Relaxed structures: Hf3TiSe4Te4

In a sheet of Hf3TiSe4Te4, every Hf atom was replaced by Zr or Mo. Each began in the structure of Hf3TiSe4Te4, and the atoms and the in-plane lattice relaxed within its symmetry.

A sheet of Zr3TiSe4Te4, relaxed in PBE (VASP) (doubtful):
12
Lattice="7.6686 0 0 -3.8343 6.6412 0 0 0 16.4033" pbc="T T F"
Te 0 0.048 6.519
Te 3.834 0 6.492
Te -1.875 3.296 6.519
Te 1.875 3.296 6.519
Ti 0 2.214 8.337
Zr 3.834 2.211 8.413
Zr -1.915 5.535 8.413
Zr 1.915 5.535 8.413
Se 1.835 1.155 9.833
Se 5.834 1.155 9.833
Se 0 4.332 9.833
Se 3.834 4.427 9.92

A sheet of TiMo3Se4Te4, relaxed in PBE (VASP):
12
Lattice="6.9719 0 0 -3.486 6.0379 0 0 0 16.3389" pbc="T T F"
Te 3.486 0 6.155
Te 1.789 3.046 6.54
Te 5.183 3.046 6.54
Te 3.486 5.985 6.54
Mo 3.486 1.626 8.293
Mo -1.408 5.225 8.293
Mo 1.408 5.225 8.293
Ti 0 2.013 8.414
Se 3.486 4.025 9.543
Se 1.735 1.011 10.013
Se 5.237 1.011 10.013
Se 0 4.016 10.013

A sheet of TiMo3Se4Te4, held on the lattice of Hf3TiSe4Te4, relaxed in PBE (VASP):
12
Lattice="7.6348 0 0 -3.8174 6.6119 0 0 0 16.3289" pbc="T T F"
Te 3.817 0 6.319
Te 1.962 3.337 6.721
Te 5.673 3.337 6.721
Te 3.817 6.55 6.721
Mo 3.817 1.744 8.347
Ti 0 2.204 8.259
Mo -1.51 5.74 8.347
Mo 1.51 5.74 8.347
Se 3.817 4.408 9.425
Se 1.897 1.109 9.834
Se 5.738 1.109 9.834
Se 0 4.395 9.834
